Relaxed structures: SnSe2

In SnSe2, every Sn atom was replaced by Ti, V or Pt. Each began in the structure of SnSe2, and the atoms and the lattice relaxed within its symmetry.

VSe2 (P-3m1), held on the lattice of SnSe2, spin-polarized, relaxed in PBE+D3(BJ) (GPAW):
{"group": "P-3m1", "cell": {"a": 3.835, "c": 5.999}, "sites": [["Se", "2d", "1/3", "2/3", 0.2261], ["V", "1a", 0, 0, 0]]}
